Computed properties of CrCo2Zn (Fm-3m)

CrCo2Zn was modelled from VCo2Ga (Fm-3m) by replacing Ga by Zn, then replacing V by Cr.

r2SCAN: meta-GGA DFT (our DFT code), gave the structure
PBEsol: plane-wave DFT (our DFT code), relaxed for itself
PET-OMat-S: machine-learned potential, relaxed for itself

Computing times, on virtual CPUs of a shared AMD EPYC server
Method | k-points | One run
r2SCAN (our DFT code) | 12×12×12 | 40 s on 1 CPU
PBEsol (our DFT code) | 12×12×12 | 24 s on 1 CPU
r2SCAN (our DFT code, second run) | 12×12×12 | 62 s on 1 CPU
TM (VASP) | 12×12×12 | not given
RPA@PBEsol (VASP) | n/a | not given
PET-OMat-S | n/a | under 1 s on 1 CPU
PBEsol+DMFT (w2dynamics) | 18×18×18 | not given
One run is the wall time to compute the 4-atom cell from scratch, at fixed geometry with those k-points, plus any analysis of its bands, orbitals and charges, which differs between methods. The RPA's time for a cell covers about twenty starts of its program, on the primitive cell and several k-meshes, which count as one run. DMFT's k-points and times are for primitive cells, which can have fewer atoms, and one run covers its bands and all the iterations of its loop.

r2SCAN tends to overstate a metal's moments. Bulk CrCo2Zn was computed with parallel spins. At its relaxed geometry under PBEsol, one antiparallel start ends about 35 meV per magnetic atom higher, and no other order was tried. That test may not hold for r2SCAN, which finds much larger moments.

data_CrCo2Zn
_symmetry_space_group_name_H-M 'Fm-3m'
_symmetry_Int_Tables_number 225
_cell_length_a 5.647
_cell_length_b 5.647
_cell_length_c 5.647
_cell_angle_alpha 90
_cell_angle_beta 90
_cell_angle_gamma 90
loop_
_atom_site_label
_atom_site_fract_x
_atom_site_fract_y
_atom_site_fract_z
Cr1 0 0 0
Co1 0.25 0.25 0.25
Zn1 0 0 0.5

Property | Method and value
Formation energy (eV/atom) | r2SCAN gives 0.183, PBEsol gives 0.073, PET-OMat-S gives 0.084
Spin moment per atom (μB) | r2SCAN gives 0.65, PBEsol gives 0.52
Volume per atom (Å³) | r2SCAN gives 11.26, PBEsol gives 10.99, PET-OMat-S gives 11.42
Bulk modulus (GPa) | PBEsol gives 231, PET-OMat-S gives 197

It has no band gap in r2SCAN, and the states at the Fermi level are mainly Co d and Cr d. The hybrid HSE06 in our DFT code has no result, as its electronic state failed the program's own checks. The hybrid HISS in our DFT code has no result, as its electronic state failed the program's own checks. Dynamical mean-field theory (PBEsol+DMFT in w2dynamics; U = 7.3 eV and J = 0.88 eV on Co d; U = 4.5 eV and J = 0.7 eV on Cr d) describes the paramagnet at 600 K. Such results depend on U and J. The paramagnet is a metal whose quasiparticles are damped, so its mass enhancement is rough. It has a mass enhancement of 2.8 and unscreened d moments of up to 1.9 μB.

At 0 K, r2SCAN finds no imaginary vibration at the zone centre. In r2SCAN it is unstable against its elements. The RPA's numerical error is about 5 meV per atom in a crystal with a clear gap and 15 in one without (40 in a magnetic metal), or at times three times that, so it doesn't resolve smaller differences. Its formation energies count from magnetic elements whose own energies can be 0.1 to 0.2 eV per atom off. In RPA@PBEsol (VASP), at the r2SCAN geometry and so with some strain energy, this crystal's formation energy from the elements is 0.081 eV/atom.